Orthorhombic Mg7ZnSe8 from first principles

This crystal was modelled from Mg7ZnO8 (Cmmm; itself made from MgO by substitution) by replacing O by Se.

Method
PBEsol: plane-wave DFT (VASP), gave the structure
HSE03: hybrid DFT (our DFT code), at the PBEsol geometry
PBE+U: plane-wave DFT (our DFT code; an effective U of 5 eV on Zn d (orthogonalised atomic orbitals)), relaxed for itself
MACE-MPA-0: machine-learned potential, relaxed for itself

Computing times, on virtual CPUs of a shared Intel Xeon (Granite Rapids) server
Method | k-points | One run
PBEsol (VASP) | 4×4×3 | not given
PBE+U (our DFT code) | 4×4×3 | 2 min on 2 CPUs
r2SCAN (our DFT code) | 4×4×3 | 75 s on 1 CPU
HSE03 (our DFT code) | 2×2×2 | 4.5 min on 2 CPUs
MACE-MPA-0 | n/a | under 1 s on 1 CPU
One run is the wall time to compute the 16-atom cell from scratch, at fixed geometry with those k-points, plus any analysis of its bands, orbitals and charges, which differs between methods.

Structure
data_Mg7ZnSe8
_symmetry_space_group_name_H-M 'Cmmm'
_symmetry_Int_Tables_number 65
_cell_length_a 7.679
_cell_length_b 10.85
_cell_length_c 7.684
_cell_angle_alpha 90
_cell_angle_beta 90
_cell_angle_gamma 90
loop_
_atom_site_label
_atom_site_fract_x
_atom_site_fract_y
_atom_site_fract_z
Se1 0.2528 0 0.2462
Se2 0 0.2552 0
Se3 0 0.2492 0.5
Mg1 0.25 0.25 0.2491
Mg2 0 0.5 0.5
Mg3 0 0 0.5
Mg4 0 0 0
Zn1 0 0.5 0

Mg has 6 Se at 2.70 to 2.77 Å; Zn has 6 Se at 2.66 to 2.68 Å.

Properties
Property | PBEsol | HSE03 | PBE+U | MACE-MPA-0
Band gap (eV) | 0.94 | 1.70 | 0.97 | n/a
Formation energy (eV/atom) | −1.149 | n/a | n/a | −1.139
Volume per atom (Å³) | 20.00 | n/a | 20.73 | 20.65
Bulk modulus (GPa) | 67 | n/a | n/a | 63
Harmonic-mean electron mass (m_e) | 0.258 | n/a | 0.260 | n/a
Shear modulus (GPa) | 43 | n/a | n/a | 40

In PBEsol the gap is indirect; the valence edge is mainly Se p; the conduction edge is mainly Zn s and Mg s.

Stability
At 0 K, PBEsol finds no imaginary vibration at the zone centre.